Orthorhombic Y3Ni4In4 from first principles

The starting structure is that of Y3Cu4Sn4 (Immm), with Cu replaced by Ni, and Sn replaced by In.

VASP relaxed the atoms and the lattice in PBE, with PBE PAW potentials (Ni_pv, Y_sv, In_d), a 520 eV cutoff, Gaussian smearing of 0.1 eV and 6×6×6 k-points along the computed cell's own vectors. The spins are collinear and spin–orbit coupling is left out, so no moment has an orbital part. An atom's moment is the part within a sphere round it, so the atoms' moments needn't add up to the cell's.

Computing times, on virtual CPUs of a shared Intel Xeon server
Method | k-points | Work | Runs | Total CPU time
PBE (VASP) | 6×6×6 | 1 cell of 11 atoms, relaxed | 8 | 22 h
A total includes any relaxation, mostly from another method's geometry, and further runs for band edges, spin states, other properties or references, whose cells and meshes can differ.

A machine-learned potential finds that the relaxed structure, once disturbed, distorts and gains about 42 meV per atom or more. The PBE formation energy is against the pure elements, each relaxed by the same method, and has no fitted corrections. In a test on known compounds, such values lay typically 0.05 eV per atom from measured enthalpies, and over 0.18 in one case of ten. It doesn't show whether the crystal is stable against other compounds.

The crystal is orthorhombic (Immm). Its 11-atom cell in JSON:
{"lattice_angstrom": [[-4.5367, 0.0, 0.0], [0.0, 6.8181, 0.0], [2.2684, -3.409, -7.1674]], "species": ["Ni", "Ni", "Ni", "Ni", "Y", "Y", "Y", "In", "In", "In", "In"], "fractional": [[0.3248, 0.1372, 0.6496], [0.3248, 0.5124, 0.6496], [0.6752, 0.4876, 0.3504], [0.6752, 0.8628, 0.3504], [0.0, 0.5, 0.0], [0.136, 0.136, 0.2721], [0.864, 0.864, 0.7279], [0.2143, 0.7143, 0.4285], [0.7857, 0.2857, 0.5715], [0.5, 0.7956, 0.0], [0.5, 0.2044, 0.0]]}

Spin moments in μB, in the same order of atoms:
PBE: 0.00 0.00 0.00 0.00 0.00 0.00 0.00 0.00 0.00 0.00 0.00

Property | Method and value
Net spin moment of the 11-atom cell | PBE gives 0.00 μB
Formation energy | PBE gives −0.322 eV/atom
Volume | PBE gives 20.15 Å³ per atom

In PBE the state given has no atom with a moment of 0.1 μB or more, and no gap or one of under 0.1 eV. Its spins started with sizes of 1.5 μB on Ni. The crystal was first relaxed from a start with parallel spins, and two other patterns of signs were then tried at that geometry. Both ended with much the same moments as the first. An order that wasn't tried may lie lower. The relaxation kept the symmetry of the atoms and their starting spins. Any distortions of under 0.02 Å were then averaged out.